Trigonal ZnAsSe from first principles

This crystal was modelled from CuAsSe (P-3m1) by replacing Cu by Zn.

Method
Structure relaxed by r2SCAN in our DFT code. Relaxed separately: the hybrid HSE06 (our DFT code), PBEsol (our DFT code) and the machine-learned potential PET-MAD-S 1.6.

Computing times, on virtual CPUs of a shared AMD EPYC server
Method | k-points | One run
r2SCAN (our DFT code) | 11×11×4 | 73 s on 1 CPU
PBEsol (our DFT code) | 11×11×4 | 40 s on 1 CPU
r2SCAN+D3(BJ) (our DFT code) | 11×11×4 | 67 s on 1 CPU
OFR2 (VASP) | 11×11×4 | not given
HSE06 (our DFT code) | 10×10×4 | 54 s on 8 CPUs
PET-MAD-S 1.6 | n/a | under 1 s on 1 CPU
One run is the wall time to compute the 6-atom cell from scratch, at fixed geometry with those k-points, plus any analysis of its bands, orbitals and charges, which differs between methods.

Properties
Formation energy (eV/atom): r2SCAN gives −0.380, HSE06 gives −0.383, PBEsol gives −0.250, PET-MAD-S 1.6 gives −0.412
Volume per atom (Å³): r2SCAN gives 26.21, HSE06 gives 27.78, PBEsol gives 25.12, PET-MAD-S 1.6 gives 25.91
Highest TO phonon at Γ (cm⁻¹): PBEsol gives 254, PET-MAD-S 1.6 gives 267

It has no band gap in r2SCAN. It has none in HSE06 either.

Stability
At 0 K, PBEsol finds almost no stiffness against one strain.

Structure
data_ZnAsSe
_symmetry_space_group_name_H-M 'P-3m1'
_symmetry_Int_Tables_number 164
_cell_length_a 3.954
_cell_length_b 3.954
_cell_length_c 11.611
_cell_angle_alpha 90
_cell_angle_beta 90
_cell_angle_gamma 120
loop_
_atom_site_label
_atom_site_fract_x
_atom_site_fract_y
_atom_site_fract_z
Zn1 0.3333 0.6667 0.2232
As1 0.3333 0.6667 0.4484
Se1 0 0 0.1725

Zn has 1 As at 2.61 and 3 Se at 2.36 Å.